Relaxed structures: Hg2Zn3SeTe4

In Hg2Zn3SeTe4, one Te atom in 12 (site 3 of 4) was replaced by S, Sb or I. All runs used one cell of 30 atoms, in which the atoms and the lattice relaxed.

S substituting for Te (site 3 of 4) in Hg2Zn3SeTe4 (Cm), 1 in 12, relaxed in r2SCAN:
30
Lattice="-6.536 -3.7736 -0.0011 0.0005 -7.548 -0.0006 2.181 1.2592 17.8444" pbc="T T T"
Te 0.044 -5.063 0.785
Te -4.362 -4.978 0.785
Te -2.228 -1.286 0.785
Hg -2.184 -6.292 1.901
Hg -0.005 -2.52 1.901
Hg -4.361 -2.518 2.139
Te -2.175 -6.287 4.682
S -4.354 -2.514 4.724
Te 0.005 -2.514 4.682
Zn -4.353 -7.745 5.432
Zn -2.347 -3.671 5.433
Zn 0.175 0.101 5.432
Te -4.356 -7.571 8.078
Te -2.198 -3.761 8.079
Te 0.018 0.01 8.079
Zn -4.357 -5.039 8.936
Zn -0.006 -5.028 8.937
Zn -2.172 -1.254 8.946
Se -4.354 -5.04 11.376
Se -0.006 -5.025 11.377
Se -2.166 -1.25 11.388
Hg -2.176 -6.283 12.338
Hg -4.358 -2.516 12.298
Hg 0.007 -2.517 12.338
Te -2.176 -6.273 15.149
Te -4.368 -2.522 15.125
Te 0.016 -2.522 15.15
Zn -4.334 -7.564 15.995
Zn -2.181 -3.745 15.995
Zn -0.012 -0.007 15.995

S substituting for Te (site 3 of 4) in Hg2Zn3SeTe4 (Cm), 1 in 12, relaxed in PBEsol:
30
Lattice="-6.4816 -3.7422 -0.0011 0.0023 -7.4883 -0.0005 2.1628 1.2487 17.7172" pbc="T T T"
Te 0.054 -5.027 0.781
Te -4.324 -4.928 0.78
Te -2.215 -1.279 0.781
Hg -2.165 -6.24 1.893
Hg -0.003 -2.501 1.894
Hg -4.323 -2.496 2.154
Te -2.155 -6.236 4.653
S -4.317 -2.492 4.694
Te 0.006 -2.494 4.654
Zn -4.315 -7.682 5.397
Zn -2.326 -3.642 5.398
Zn 0.173 0.1 5.397
Te -4.319 -7.51 8.023
Te -2.18 -3.732 8.024
Te 0.016 0.009 8.023
Zn -4.322 -5 8.878
Zn -0.007 -4.989 8.878
Zn -2.154 -1.244 8.889
Se -4.317 -5 11.305
Se -0.004 -4.985 11.305
Se -2.147 -1.24 11.318
Hg -2.157 -6.233 12.228
Hg -4.322 -2.495 12.186
Hg 0.007 -2.497 12.228
Te -2.157 -6.222 15.035
Te -4.333 -2.501 15.009
Te 0.018 -2.503 15.036
Zn -4.297 -7.504 15.869
Zn -2.164 -3.716 15.869
Zn -0.013 -0.007 15.87

Sb substituting for Te (site 3 of 4) in Hg2Zn3SeTe4 (Cm), 1 in 12, relaxed in r2SCAN:
30
Lattice="-6.5692 -3.7927 -0.0381 0.0028 -7.5904 -0.0191 2.2675 1.3091 17.9699" pbc="T T T"
Te 0.051 -5.082 0.711
Te -4.373 -5.005 0.692
Te -2.229 -1.287 0.725
Hg -2.188 -6.32 1.867
Hg 0.005 -2.532 1.886
Hg -4.393 -2.536 2.124
Te -2.157 -6.311 4.662
Te 0.028 -2.511 4.681
Sb -4.34 -2.506 4.791
Zn -4.362 -7.606 5.481
Zn -2.196 -3.773 5.5
Zn 0.042 0.024 5.499
Te -4.329 -7.539 8.154
Te -2.121 -3.777 8.173
Te 0.04 0.023 8.18
Zn -4.332 -5.016 8.996
Zn 0.062 -5.041 9.015
Zn -2.157 -1.246 9.003
Se -4.319 -5.016 11.448
Se 0.069 -5.03 11.467
Se -2.13 -1.23 11.457
Hg -2.13 -6.29 12.357
Hg -4.317 -2.492 12.378
Hg 0.059 -2.497 12.376
Te -2.135 -6.297 15.182
Te -4.328 -2.499 15.199
Te 0.051 -2.498 15.202
Zn -4.335 -7.555 16.017
Zn -2.138 -3.774 16.036
Zn 0.045 0.026 16.061

Sb substituting for Te (site 3 of 4) in Hg2Zn3SeTe4 (Cm), 1 in 12, relaxed in PBEsol:
30
Lattice="-6.5219 -3.7654 -0.0353 0.0023 -7.5348 -0.0176 2.2461 1.2968 17.7894" pbc="T T T"
Te -4.337 -4.964 0.699
Te 0.056 -5.043 0.717
Te -2.207 -1.274 0.723
Hg -2.168 -6.273 1.845
Hg 0.008 -2.511 1.862
Hg -4.35 -2.512 2.086
Te -2.151 -6.268 4.618
Te 0.02 -2.498 4.635
Sb -4.319 -2.493 4.748
Zn -4.336 -7.548 5.42
Zn -2.181 -3.751 5.437
Zn 0.032 0.018 5.435
Te -4.307 -7.489 8.073
Te -2.115 -3.755 8.091
Te 0.03 0.017 8.096
Zn -4.31 -4.984 8.903
Zn 0.053 -5.01 8.921
Zn -2.151 -1.242 8.91
Se -4.293 -4.983 11.343
Se 0.062 -4.996 11.361
Se -2.12 -1.224 11.352
Hg -2.12 -6.248 12.235
Hg -4.291 -2.478 12.254
Hg 0.053 -2.482 12.252
Te -2.118 -6.249 15.037
Te -4.292 -2.478 15.053
Te 0.053 -2.479 15.055
Zn -4.3 -7.498 15.863
Zn -2.12 -3.744 15.88
Zn 0.049 0.029 15.898

I substituting for Te (site 3 of 4) in Hg2Zn3SeTe4 (Cm), 1 in 12, relaxed in r2SCAN:
30
Lattice="-6.6703 -3.8511 -0.0004 -0.0024 -7.6981 -0.0002 2.2241 1.2841 18.0435" pbc="T T T"
Te -4.446 -5.26 0.715
Te -0.11 -5.068 0.715
Te -2.121 -1.224 0.715
Hg -4.451 -2.57 1.09
Hg -2.221 -6.418 1.979
Hg -0.001 -2.562 1.979
I -4.445 -2.566 4.749
Te -2.224 -6.416 4.794
Te 0 -2.565 4.794
Zn -4.448 -7.571 5.711
Zn -2.113 -3.913 5.712
Zn -0.108 -0.062 5.712
Te -4.45 -7.71 8.316
Te -2.234 -3.845 8.316
Te 0.011 0.006 8.318
Zn -4.447 -5.147 9.165
Zn -0.013 -5.125 9.165
Zn -2.212 -1.277 9.156
Se -4.444 -5.134 11.588
Se -0.001 -5.129 11.588
Se -2.22 -1.282 11.578
Hg -2.22 -6.418 12.405
Hg -4.44 -2.563 12.4
Hg 0 -2.56 12.405
Te -2.228 -6.439 15.286
Te -4.429 -2.557 15.285
Te -0.023 -2.556 15.286
Zn -4.482 -7.683 16.062
Zn -2.227 -3.888 16.062
Zn 0.031 0.018 16.063

I substituting for Te (site 3 of 4) in Hg2Zn3SeTe4 (Cm), 1 in 12, relaxed in PBEsol:
30
Lattice="-6.6232 -3.8239 0.0069 -0.0129 -7.6255 0.0034 2.1936 1.2665 17.807" pbc="T T T"
Te -4.466 -5.181 0.708
Te -0.109 -5.079 0.704
Te -2.089 -1.206 0.699
Hg -4.375 -2.526 1.322
Hg -2.27 -6.338 1.922
Hg -0.013 -2.599 1.918
Te -2.229 -6.365 4.708
I -4.415 -2.549 4.674
Te -0.016 -2.55 4.704
Zn -4.431 -7.512 5.62
Zn -2.111 -3.883 5.617
Zn -0.101 -0.059 5.601
Te -4.44 -7.652 8.208
Te -2.237 -3.82 8.204
Te 0.001 0.001 8.196
Zn -4.43 -5.112 9.029
Zn -0.032 -5.083 9.026
Zn -2.202 -1.271 9.016
Se -4.427 -5.1 11.448
Se -0.02 -5.085 11.444
Se -2.211 -1.277 11.435
Hg -2.216 -6.365 12.264
Hg -4.41 -2.546 12.28
Hg -0.01 -2.538 12.26
Te -2.225 -6.376 15.098
Te -4.407 -2.545 15.106
Te -0.024 -2.541 15.094
Zn -4.446 -7.619 15.865
Zn -2.211 -3.842 15.861
Zn 0.013 0.008 15.852
